Relaxed structures: W3Mo5N8

A uniaxial stress strained W3Mo5N8 along [1-100]. Positive strain is tensile. The atoms and the rest of the lattice relaxed, so that the only stress is the imposed one.

W3Mo5N8 (P-3m1), relaxed in r2SCAN (VASP):
{"group": "P-3m1", "cell": {"a": 2.849, "c": 22.976}, "sites": [["Mo", "1b", 0, 0, 0.5], ["Mo", "2c", 0, 0, 0.2524], ["Mo", "2c", 0, 0, 0.3759], ["N", "2d", "1/3", "2/3", 0.3157], ["N", "2d", "1/3", "2/3", 0.4354], ["N", "2d", "1/3", "2/3", 0.8149], ["N", "2d", "1/3", "2/3", 0.9336], ["W", "1a", 0, 0, 0], ["W", "2c", 0, 0, 0.1265]]}

W3Mo5N8 (P-3m1), relaxed in PBEsol (VASP):
{"group": "P-3m1", "cell": {"a": 2.836, "c": 22.757}, "sites": [["Mo", "1b", 0, 0, 0.5], ["Mo", "2c", 0, 0, 0.2523], ["Mo", "2c", 0, 0, 0.3759], ["N", "2d", "1/3", "2/3", 0.3154], ["N", "2d", "1/3", "2/3", 0.4358], ["N", "2d", "1/3", "2/3", 0.8141], ["N", "2d", "1/3", "2/3", 0.9343], ["W", "1a", 0, 0, 0], ["W", "2c", 0, 0, 0.1265]]}

W3Mo5N8 (P-3m1), -1% uniaxial strain along [1-100], relaxed in r2SCAN (VASP):
{"group": "C2/m", "cell": {"a": 4.885, "b": 2.857, "c": 23.022, "beta": 90.0}, "sites": [["Mo", "2c", 0, 0, 0.5], ["Mo", "4i", 0.0003, 0, 0.7476], ["Mo", "4i", 0.0008, 0, 0.3759], ["N", "4i", 0.1652, 0.5, 0.5646], ["N", "4i", 0.1653, 0.5, 0.6842], ["N", "4i", 0.1653, 0.5, 0.1851], ["N", "4i", 0.1654, 0.5, 0.0664], ["W", "2a", 0, 0, 0], ["W", "4i", 0.0005, 0, 0.8735]]}

W3Mo5N8 (P-3m1), -1% uniaxial strain along [1-100], relaxed in PBEsol (VASP):
{"group": "C2/m", "cell": {"a": 4.863, "b": 2.844, "c": 22.802, "beta": 90.01}, "sites": [["Mo", "2c", 0, 0, 0.5], ["Mo", "4i", 0.0002, 0, 0.7477], ["Mo", "4i", 0.0007, 0, 0.3759], ["N", "4i", 0.1652, 0.5, 0.5642], ["N", "4i", 0.1652, 0.5, 0.1859], ["N", "4i", 0.1652, 0.5, 0.0657], ["N", "4i", 0.1653, 0.5, 0.6846], ["W", "2a", 0, 0, 0], ["W", "4i", 0.0006, 0, 0.8735]]}

W3Mo5N8 (P-3m1), -2% uniaxial strain along [1-100], relaxed in r2SCAN (VASP):
{"group": "C2/m", "cell": {"a": 4.836, "b": 2.866, "c": 23.066, "beta": 90.0}, "sites": [["Mo", "2c", 0, 0, 0.5], ["Mo", "4i", 0.0007, 0, 0.2524], ["Mo", "4i", 0.0014, 0, 0.6241], ["N", "4i", 0.1636, 0.5, 0.4354], ["N", "4i", 0.1639, 0.5, 0.8149], ["N", "4i", 0.164, 0.5, 0.3158], ["N", "4i", 0.1641, 0.5, 0.9336], ["W", "2a", 0, 0, 0], ["W", "4i", 0.0011, 0, 0.1265]]}

W3Mo5N8 (P-3m1), -2% uniaxial strain along [1-100], relaxed in PBEsol (VASP):
{"group": "C2/m", "cell": {"a": 4.813, "b": 2.853, "c": 22.844, "beta": 90.01}, "sites": [["Mo", "2c", 0, 0, 0.5], ["Mo", "4i", 0.0005, 0, 0.7477], ["Mo", "4i", 0.0013, 0, 0.3759], ["N", "4i", 0.1636, 0.5, 0.186], ["N", "4i", 0.1636, 0.5, 0.5642], ["N", "4i", 0.1637, 0.5, 0.0657], ["N", "4i", 0.1638, 0.5, 0.6846], ["W", "2a", 0, 0, 0], ["W", "4i", 0.0012, 0, 0.8735]]}

W3Mo5N8 (P-3m1), -3% uniaxial strain along [1-100], relaxed in r2SCAN (VASP):
{"group": "C2/m", "cell": {"a": 4.786, "b": 2.875, "c": 23.11, "beta": 90.0}, "sites": [["Mo", "2c", 0, 0, 0.5], ["Mo", "4i", 0.001, 0, 0.2524], ["Mo", "4i", 0.0021, 0, 0.6241], ["N", "4i", 0.162, 0.5, 0.4354], ["N", "4i", 0.1624, 0.5, 0.8149], ["N", "4i", 0.1625, 0.5, 0.3158], ["N", "4i", 0.1628, 0.5, 0.9337], ["W", "2a", 0, 0, 0], ["W", "4i", 0.0017, 0, 0.1264]]}

W3Mo5N8 (P-3m1), -3% uniaxial strain along [1-100], relaxed in PBEsol (VASP):
{"group": "C2/m", "cell": {"a": 4.764, "b": 2.863, "c": 22.886, "beta": 90.01}, "sites": [["Mo", "2c", 0, 0, 0.5], ["Mo", "4i", 0.0007, 0, 0.7477], ["Mo", "4i", 0.0019, 0, 0.3759], ["N", "4i", 0.1619, 0.5, 0.186], ["N", "4i", 0.1619, 0.5, 0.5641], ["N", "4i", 0.1622, 0.5, 0.0657], ["N", "4i", 0.1623, 0.5, 0.6846], ["W", "2a", 0, 0, 0], ["W", "4i", 0.0019, 0, 0.8735]]}

W3Mo5N8 (P-3m1), -3% uniaxial strain along [1-100], other dimensions held, relaxed in r2SCAN (VASP):
{"group": "C2/m", "cell": {"a": 4.786, "b": 2.849, "c": 22.977, "beta": 90.0}, "sites": [["Mo", "2c", 0, 0, 0.5], ["Mo", "4i", 0.0006, 0, 0.7477], ["Mo", "4i", 0.0017, 0, 0.3759], ["N", "4i", 0.1629, 0.5, 0.5645], ["N", "4i", 0.1632, 0.5, 0.1854], ["N", "4i", 0.1633, 0.5, 0.6842], ["N", "4i", 0.1634, 0.5, 0.0662], ["W", "2a", 0, 0, 0], ["W", "4i", 0.0014, 0, 0.8735]]}

W3Mo5N8 (P-3m1), -3% uniaxial strain along [1-100], other dimensions held, relaxed in PBEsol (VASP):
{"group": "C2/m", "cell": {"a": 4.764, "b": 2.836, "c": 22.757, "beta": 90.0}, "sites": [["Mo", "2c", 0, 0, 0.5], ["Mo", "4i", 0.0004, 0, 0.7478], ["Mo", "4i", 0.0015, 0, 0.3759], ["N", "4i", 0.1628, 0.5, 0.1862], ["N", "4i", 0.1629, 0.5, 0.5641], ["N", "4i", 0.163, 0.5, 0.0656], ["N", "4i", 0.1631, 0.5, 0.6846], ["W", "2a", 0, 0, 0], ["W", "4i", 0.0015, 0, 0.8734]]}
